Relaxed structures: UCu2P2O10

Biaxial strain was applied to UCu2P2O10 in the (010) plane. Positive strain is tensile. Indices refer to the conventional cell of the ordered crystal (C2/m). The atoms and the rest of the lattice relaxed, so that the only stress is the imposed one.

UCu2P2O10 (C2/m), +1% biaxial strain in the (010) plane, spin-polarized, relaxed in PBEsol:
{"group": "P-1", "cell": {"a": 5.09, "b": 5.734, "c": 7.687, "alpha": 68.11, "beta": 73.9, "gamma": 89.98}, "sites": [["Cu", "1f", 0.5, 0, 0.5], ["Cu", "1h", 0.5, 0.5, 0.5], ["O", "2i", 0.129, 0.6325, 0.177], ["O", "2i", 0.1294, 0.1901, 0.1771], ["O", "2i", 0.2253, 0.7205, 0.5591], ["O", "2i", 0.2837, 0.2856, 0.429], ["O", "2i", 0.3337, 0.092, 0.8155], ["P", "2i", 0.0805, 0.3498, 0.3003], ["U", "1a", 0, 0, 0]]}

UCu2P2O10 (C2/m), +1% biaxial strain in the (010) plane, spin-polarized, relaxed in r2SCAN:
{"group": "P-1", "cell": {"a": 5.089, "b": 5.734, "c": 7.686, "alpha": 68.1, "beta": 73.8, "gamma": 89.99}, "sites": [["Cu", "1f", 0.5, 0, 0.5], ["Cu", "1h", 0.5, 0.5, 0.5], ["O", "2i", 0.131, 0.631, 0.1777], ["O", "2i", 0.1312, 0.1912, 0.1777], ["O", "2i", 0.2235, 0.72, 0.5601], ["O", "2i", 0.2801, 0.2847, 0.4307], ["O", "2i", 0.3329, 0.0923, 0.8153], ["P", "2i", 0.0813, 0.3495, 0.3009], ["U", "1a", 0, 0, 0]]}

UCu2P2O10 (C2/m), +2% biaxial strain in the (010) plane, spin-polarized, relaxed in PBEsol:
{"group": "C2/m", "cell": {"a": 14.408, "b": 5.69, "c": 5.14, "beta": 107.38}, "sites": [["Cu", "4f", 0.25, 0.25, 0.5], ["O", "4i", 0.0917, 0, 0.33], ["O", "4i", 0.2142, 0.5, 0.7176], ["O", "4i", 0.2197, 0.5, 0.2245], ["O", "8j", 0.0894, 0.2775, 0.8718], ["P", "4i", 0.1507, 0.5, 0.9201], ["U", "2a", 0, 0, 0]]}

UCu2P2O10 (C2/m), +2% biaxial strain in the (010) plane, spin-polarized, relaxed in r2SCAN:
{"group": "C2/m", "cell": {"a": 14.404, "b": 5.691, "c": 5.139, "beta": 107.5}, "sites": [["Cu", "4f", 0.25, 0.25, 0.5], ["O", "4i", 0.0917, 0, 0.3294], ["O", "4i", 0.215, 0.5, 0.7209], ["O", "4i", 0.2195, 0.5, 0.2228], ["O", "8j", 0.0899, 0.2788, 0.8705], ["P", "4i", 0.1511, 0.5, 0.9195], ["U", "2a", 0, 0, 0]]}

UCu2P2O10 (C2/m), +3% biaxial strain in the (010) plane, spin-polarized, relaxed in PBEsol:
{"group": "C2/m", "cell": {"a": 14.549, "b": 5.645, "c": 5.191, "beta": 107.38}, "sites": [["Cu", "4f", 0.25, 0.25, 0.5], ["O", "4i", 0.0912, 0, 0.3261], ["O", "4i", 0.2138, 0.5, 0.7185], ["O", "4i", 0.2186, 0.5, 0.2231], ["O", "8j", 0.0899, 0.2761, 0.8715], ["P", "4i", 0.1509, 0.5, 0.92], ["U", "2a", 0, 0, 0]]}

UCu2P2O10 (C2/m), +3% biaxial strain in the (010) plane, spin-polarized, relaxed in r2SCAN:
{"group": "C2/m", "cell": {"a": 14.546, "b": 5.649, "c": 5.19, "beta": 107.5}, "sites": [["Cu", "4f", 0.25, 0.25, 0.5], ["O", "4i", 0.091, 0, 0.3259], ["O", "4i", 0.2147, 0.5, 0.7219], ["O", "4i", 0.2189, 0.5, 0.222], ["O", "8j", 0.0906, 0.2774, 0.8714], ["P", "4i", 0.1515, 0.5, 0.92], ["U", "2a", 0, 0, 0]]}

UCu2P2O10 (C2/m), +3% biaxial strain in the (010) plane, other dimensions held, spin-polarized, relaxed in PBEsol:
{"group": "C2/m", "cell": {"a": 14.549, "b": 5.775, "c": 5.191, "beta": 107.38}, "sites": [["Cu", "4f", 0.25, 0.25, 0.5], ["O", "4i", 0.0891, 0, 0.3283], ["O", "4i", 0.213, 0.5, 0.7201], ["O", "4i", 0.2203, 0.5, 0.2288], ["O", "8j", 0.0907, 0.2797, 0.8819], ["P", "4i", 0.1512, 0.5, 0.9255], ["U", "2a", 0, 0, 0]]}

UCu2P2O10 (C2/m), +3% biaxial strain in the (010) plane, other dimensions held, spin-polarized, relaxed in r2SCAN:
{"group": "C2/m", "cell": {"a": 14.546, "b": 5.775, "c": 5.19, "beta": 107.5}, "sites": [["Cu", "4f", 0.25, 0.25, 0.5], ["O", "4i", 0.089, 0, 0.328], ["O", "4i", 0.2138, 0.5, 0.723], ["O", "4i", 0.2209, 0.5, 0.2271], ["O", "8j", 0.0915, 0.281, 0.8816], ["P", "4i", 0.1519, 0.5, 0.9254], ["U", "2a", 0, 0, 0]]}
